Relaxed structures: Ni3CuS8

One point defect at a time was put into Ni3CuS8: S vacancy (next to 3 Ni and 1 S); S vacancy (next to 1 Cu, 2 Ni and 1 S). The perfect cell has 24 atoms. Its lattice was held, and the atoms relaxed.

Ni3CuS8 (R-3), relaxed in PBEsol:
{"group": "R-3", "cell": {"a": 7.895, "c": 9.579}, "sites": [["Cu", "3a", 0, 0, 0], ["Ni", "9e", 0, 0.5, 0], ["S", "6c", 0, 0, 0.3913], ["S", "18f", 0.0223, 0.2678, 0.8657]]}

A neutral S vacancy (next to 3 Ni and 1 S) in Ni3CuS8 (R-3), 24-atom cell, relaxed in PBEsol:
{"group": "R3", "cell": {"a": 7.895, "c": 19.157}, "sites": [["Cu", "3a", 0, 0, 0.0009], ["Cu", "3a", 0, 0, 0.501], ["Ni", "9b", 0.0015, 0.5006, 0.5001], ["Ni", "9b", 0.0204, 0.5094, 0.9987], ["S", "3a", 0, 0, 0.1912], ["S", "3a", 0, 0, 0.3006], ["S", "3a", 0, 0, 0.8032], ["S", "9b", 0.0181, 0.2733, 0.0665], ["S", "9b", 0.0205, 0.2627, 0.5708], ["S", "9b", 0.0846, 0.6879, 0.6014], ["S", "9b", 0.0855, 0.6849, 0.0983]]}

A neutral S vacancy (next to 1 Cu, 2 Ni and 1 S) in Ni3CuS8 (R-3), 24-atom cell, spin-polarized, relaxed in PBEsol:
23
Lattice="3.9473 -2.279 6.3858 -3.9473 -2.279 6.3858 0 -4.5579 -6.3858" pbc="T T T"
S -0.034 -4.574 -2.671
S -0.037 -4.483 -0.524
Ni 0.011 -6.825 -0.003
Cu 0.051 -0.1 0.077
S 1.957 -6.728 1.303
S -2.754 -5.093 1.266
S 0.834 -1.926 1.352
S -1.116 -6.205 1.912
S 2.016 -4.714 1.903
Cu 0.056 -4.612 3.242
Ni -3.934 -4.547 3.183
Ni 1.913 -7.881 3.252
S -1.982 -4.369 4.428
S 1.125 -2.878 4.439
S 0.794 -6.414 4.491
S -0.958 -7.309 5.115
S 2.79 -3.964 5.119
S -1.916 -2.393 5.079
Ni 1.924 -5.73 6.274
Ni -1.971 -5.685 6.378
S 0.053 -4.564 6.914
S 0.09 -4.536 9.019
Ni -1.977 -3.413 9.561
